Orthorhombic KBaCoO3 from first principles

The starting structure is that of KBaFeO3 (Cmce), with Fe replaced by Co.

VASP relaxed the atoms and the lattice in PBE+U, with PBE PAW potentials (O, K_sv, Co, Ba_sv_GW), a 520 eV cutoff, Gaussian smearing of 0.05 eV, U = 3.32 eV on Co d and 5×5×2 k-points along the computed cell's own vectors. r2SCAN was run once at that geometry, with no U, from the same starting spins. The spins are collinear and spin–orbit coupling is left out, so no moment has an orbital part. An atom's moment is the part within a sphere round it, so the atoms' moments needn't add up to the cell's. In a test, such moments on V to Ni lay typically 0.2 to 0.4 μB from measured ordered moments. In a test, a search of spin orders like the one below ended with antiparallel spins for three in four known antiferromagnets, and with parallel ones for seven in eight ferromagnets.

Computing times, on virtual CPUs of a shared Intel Xeon server
Method | k-points | Work | Runs | Total CPU time
PBE+U (VASP) | 5×5×2 | 1 cell of 24 atoms, relaxed | 18 | 20 h
r2SCAN (VASP) | 5×5×2 | 1 cell of 24 atoms, fixed geometry | 1 | 2 h
A total includes any relaxation, mostly from another method's geometry, and further runs for band edges, spin states, other properties or references, whose cells and meshes can differ.

The PBE+U formation energy is against the pure elements, each relaxed by the same method but with no U on Co. It includes the fitted corrections of Wang et al. (2021) that the Materials Project uses: −0.687 eV for each O and −1.638 eV for each Co. In a test on known compounds, such values lay typically 0.05 eV per atom from measured enthalpies, and over 0.18 in one case of ten. It doesn't show whether the crystal is stable against other compounds.

The crystal is orthorhombic (Cmce). Its 24-atom cell in extended XYZ format, in Å:
24
Lattice="2.9068 -5.8433 0 2.9068 5.8433 0 0 0 12.6503" pbc="T T T"
O 1.453 -2.745 3.163
O 1.453 2.745 9.488
O 4.36 2.745 9.488
O 4.36 -2.745 3.163
O 2.907 -4.981 4.708
O 2.907 4.981 7.942
O 2.907 -0.863 11.034
O 2.907 3.856 0.648
O 2.907 -1.988 5.677
O 2.907 1.988 6.974
O 2.907 -3.856 12.002
O 2.907 0.863 1.617
K 2.907 -5.242 1.816
K 2.907 5.242 10.834
K 2.907 -0.601 8.141
K 2.907 0.601 4.509
Co 2.907 -2.641 10.653
Co 2.907 3.203 8.323
Co 2.907 2.641 1.997
Co 2.907 -3.203 4.328
Ba 2.907 4.147 5.207
Ba 2.907 1.696 11.532
Ba 2.907 -1.696 1.118
Ba 2.907 -4.147 7.443

Spin moments in μB, in the same order of atoms:
PBE+U: 0.00 0.00 0.00 0.00 0.23 −0.23 0.23 −0.25 0.25 −0.25 0.25 −0.23 0.00 0.00 0.00 0.00 2.86 −2.86 −2.86 2.86 0.01 0.01 −0.01 −0.01
r2SCAN: 0.00 0.00 0.00 0.00 0.26 −0.26 0.26 −0.28 0.28 −0.28 0.28 −0.26 0.00 0.00 0.00 0.00 2.78 −2.78 −2.78 2.78 0.01 0.01 −0.01 −0.01

Net spin moment of the 24-atom cell: PBE+U gives 0.00 μB, r2SCAN gives 0.01 μB
Formation energy: PBE+U gives −2.065 eV/atom
Volume: PBE+U gives 17.91 Å³ per atom

In PBE+U the state given has antiparallel spins that cancel, and a gap at the computed k-points. Its spins started with sizes of 4 μB on Co. The crystal was first relaxed from a start with parallel spins, and two other patterns of signs were then tried at that geometry. The lower lay 151 meV per atom of Co below the first state, so it was relaxed in its turn and is the one given. The first had parallel spins, with a net moment of 16.00 μB for this cell. An order that wasn't tried may lie lower. The relaxation kept the symmetry of the atoms and their starting spins. Any distortions of under 0.02 Å were then averaged out.